Relaxed structures: CuSe2

In CuSe2, every Cu atom was replaced by Co or Au. Each began in the structure of CuSe2, and the atoms and the lattice relaxed within its symmetry.

CuSe2 (Pnnm), relaxed in PBE (VASP):
{"group": "Pnnm", "cell": {"a": 5.053, "b": 6.242, "c": 3.811}, "sites": [["Cu", "2a", 0, 0, 0], ["Se", "4g", 0.1879, 0.3859, 0]]}

CoSe2 (Pnnm), spin-polarized, relaxed in PBE (VASP):
{"group": "Pnnm", "cell": {"a": 4.889, "b": 5.821, "c": 3.641}, "sites": [["Co", "2a", 0, 0, 0], ["Se", "4g", 0.2177, 0.3691, 0]]}

AuSe2 (Pnnm), relaxed in PBE (VASP) (doubtful):
{"group": "Pnnm", "cell": {"a": 5.133, "b": 8.062, "c": 3.939}, "sites": [["Au", "2a", 0, 0, 0], ["Se", "4g", 0.1957, 0.4195, 0]]}

AuSe2 (Pnnm), relaxed in PBEsol (GPAW) (doubtful: it relaxed to a cell whose proportions differ from the given one's by over 8%):
{"group": "Pnnm", "cell": {"a": 5.053, "b": 7.255, "c": 3.905}, "sites": [["Au", "2a", 0, 0, 0], ["Se", "4g", 0.191, 0.4055, 0]]}

AuSe2 (Pnnm), held on the lattice of CuSe2, relaxed in PBE (VASP):
{"group": "Pnnm", "cell": {"a": 5.053, "b": 6.242, "c": 3.811}, "sites": [["Au", "2a", 0, 0, 0], ["Se", "4g", 0.1814, 0.3866, 0]]}
